Relaxed structures: SiC

Shear strain was applied to SiC between [1-100] and [0001]. The strain is the decrease of the right angle between them, in hundredths of a radian. Only the atoms relaxed in the strained cells.

SiC (R3m), +1.5% shear strain between [1-100] and [0001], relaxed in PBE (VASP):
{"group": "Cm", "cell": {"a": 5.361, "b": 3.095, "c": 20.295, "beta": 94.19}, "sites": [["C", "2a", 0.0317, 0.5, 0.5936], ["C", "2a", 0.0319, 0, 0.0938], ["C", "2a", 0.1563, 0.5, 0.9684], ["C", "2a", 0.1566, 0, 0.4688], ["C", "2a", 0.24, 0.5, 0.2186], ["C", "2a", 0.2814, 0, 0.8435], ["C", "2a", 0.4065, 0.5, 0.7186], ["C", "2a", 0.448, 0, 0.3435], ["Si", "2a", 0.1244, 0, 0.3748], ["Si", "2a", 0.1245, 0.5, 0.8746], ["Si", "2a", 0.2081, 0.5, 0.1248], ["Si", "2a", 0.2496, 0, 0.7497], ["Si", "2a", 0.3747, 0.5, 0.6248], ["Si", "2a", 0.4163, 0, 0.2497], ["Si", "2a", 0.4995, 0.5, 0.9998], ["Si", "2a", 0.4996, 0, 0.4999]]}

SiC (R3m), +3% shear strain between [1-100] and [0001], relaxed in PBE (VASP):
{"group": "Cm", "cell": {"a": 5.362, "b": 3.095, "c": 20.27, "beta": 93.34}, "sites": [["C", "2a", 0.0319, 0.5, 0.5936], ["C", "2a", 0.0329, 0, 0.0938], ["C", "2a", 0.1565, 0, 0.4688], ["C", "2a", 0.1569, 0.5, 0.9684], ["C", "2a", 0.2405, 0.5, 0.2186], ["C", "2a", 0.2818, 0, 0.8435], ["C", "2a", 0.4068, 0.5, 0.7186], ["C", "2a", 0.4478, 0, 0.3435], ["Si", "2a", 0.1235, 0, 0.3748], ["Si", "2a", 0.1242, 0.5, 0.8747], ["Si", "2a", 0.2082, 0.5, 0.1248], ["Si", "2a", 0.2493, 0, 0.7497], ["Si", "2a", 0.3743, 0.5, 0.6248], ["Si", "2a", 0.416, 0, 0.2497], ["Si", "2a", 0.4988, 0, 0.4999], ["Si", "2a", 0.4995, 0.5, 0.9998]]}

SiC (R3m), +4.5% shear strain between [1-100] and [0001], relaxed in PBE (VASP):
{"group": "Cm", "cell": {"a": 5.362, "b": 3.095, "c": 20.246, "beta": 92.48}, "sites": [["C", "2a", 0.0319, 0.5, 0.5936], ["C", "2a", 0.0343, 0, 0.0937], ["C", "2a", 0.156, 0, 0.4688], ["C", "2a", 0.1577, 0.5, 0.9684], ["C", "2a", 0.241, 0.5, 0.2186], ["C", "2a", 0.2823, 0, 0.8435], ["C", "2a", 0.4071, 0.5, 0.7186], ["C", "2a", 0.4475, 0, 0.3435], ["Si", "2a", 0.1224, 0, 0.3748], ["Si", "2a", 0.1242, 0.5, 0.8747], ["Si", "2a", 0.2087, 0.5, 0.1248], ["Si", "2a", 0.249, 0, 0.7498], ["Si", "2a", 0.3737, 0.5, 0.6248], ["Si", "2a", 0.4157, 0, 0.2497], ["Si", "2a", 0.4976, 0, 0.4999], ["Si", "2a", 0.4998, 0.5, 0.9998]]}
